Computed properties of MnCr2Te4 (C2/m)

This crystal was derived from MnCr2S4 (C2/m) by replacing S by Te.

Structure relaxed by PBEsol in the program VASP. Also run on that structure: r2SCAN (VASP). Relaxed separately: the machine-learned potential MACE-MPA-0.

Computing times, on virtual CPUs of a shared server
Method | k-points | One run
PBEsol (VASP) | 10×7×10 | 4.5 min on 16 CPUs
r2SCAN (VASP) | 10×7×10 | 14 min on 16 CPUs
MACE-MPA-0 | n/a | under 1 s on 1 CPU
One run is the wall time to compute the 7-atom cell from scratch, at fixed geometry with those k-points, plus any analysis of its bands, orbitals and charges, which differs between methods.

The density of states is a broadened average over interpolated bands, and can be 20% or more from the value at the Fermi level itself. The formation energy's elemental references include antiferromagnetic fcc Mn. Bulk MnCr2Te4 was computed with one antiparallel order, which can lower its symmetry. At its relaxed geometry under PBEsol, the parallel order ends about 20 meV per magnetic atom higher, and no other order was tried.

Formation energy (eV/atom): PBEsol gives −0.126, MACE-MPA-0 gives −0.230
Spin moment per atom (μB): PBEsol gives 0.22, r2SCAN gives 0.18
Volume per atom (Å³): PBEsol gives 22.54, MACE-MPA-0 gives 24.96
Bulk modulus (GPa): MACE-MPA-0 gives 39
Density of states at E_F (states/eV per atom): PBEsol gives 0.52, r2SCAN gives 0.30

It has no band gap in PBEsol, and the states at the Fermi level are mainly Cr d and Mn d.

At 0 K, MACE-MPA-0 finds no imaginary vibration in a supercell of 28 atoms.

The crystal is monoclinic (C2/m). Its primitive cell in extended XYZ format, in Å:
7
Lattice="3.9563 0 0 0 -3.2757 -6.0388 -1.9781 6.747 0.2608" pbc="T T T"
Te 1.978 0.755 -1.769
Te 0 2.717 -4.009
Te 1.978 4.36 -1.115
Te 0 -0.889 -4.664
Cr 1.978 0.901 -4.485
Cr 0 2.571 -1.293
Mn 0 0 0